Trigonal CrTaN2 from first principles

This crystal was derived from CrNbN2 (R-3m; itself made from NbN by substitution) by replacing Nb by Ta.

VASP relaxed the cell in PBEsol, with PBE PAW potentials (N, Cr_pv, Ta_pv), a 520 eV cutoff, Gaussian smearing of 0.1 eV. A copy was also relaxed with the machine-learned potential MACE-MPA-0.

Computing times, on virtual CPUs of a shared server
Method | k-points | One run
PBEsol (VASP) | 13×13×13 | 2.8 min on 1 CPU
LAK (VASP) | 13×13×13 | 4.7 min on 2 CPUs
MACE-MPA-0 | n/a | under 1 s on 1 CPU
One run is the wall time to compute the 4-atom cell from scratch, at fixed geometry with those k-points, plus any analysis of its bands, orbitals and charges, which differs between methods.

A machine-learned potential finds that this structure, once disturbed, distorts and gains at least 46 meV per atom. The density of states is a broadened average over interpolated bands, and can be 20% or more from the value at the Fermi level itself. The Fermi velocity is from interpolated bands, which at times puts it 10 to 20% too low. Bulk CrTaN2 was computed with parallel spins. At its relaxed geometry under PBEsol, the lower of two antiparallel starts ends within 15 meV per magnetic atom, so the true order is left open.

data_CrTaN2
_symmetry_space_group_name_H-M 'R-3m'
_symmetry_Int_Tables_number 166
_cell_length_a 3.055
_cell_length_b 3.055
_cell_length_c 14.022
_cell_angle_alpha 90
_cell_angle_beta 90
_cell_angle_gamma 120
loop_
_atom_site_label
_atom_site_fract_x
_atom_site_fract_y
_atom_site_fract_z
N1 0 0 0.2559
Cr1 0 0 0
Ta1 0 0 0.5

Property | PBEsol | MACE-MPA-0
Formation energy (eV/atom) | −0.827 | −0.694
Spin moment per atom (μB) | 0.43 | n/a
Volume per atom (Å³) | 9.45 | 9.55
Density of states at E_F (states/eV per atom) | 0.48 | n/a
Mean Fermi velocity (10⁵ m/s) | 5.4 | n/a

It has no band gap in PBEsol, and the states at the Fermi level are mainly Cr d and Ta d.

At 0 K, MACE-MPA-0 finds almost no stiffness against one strain.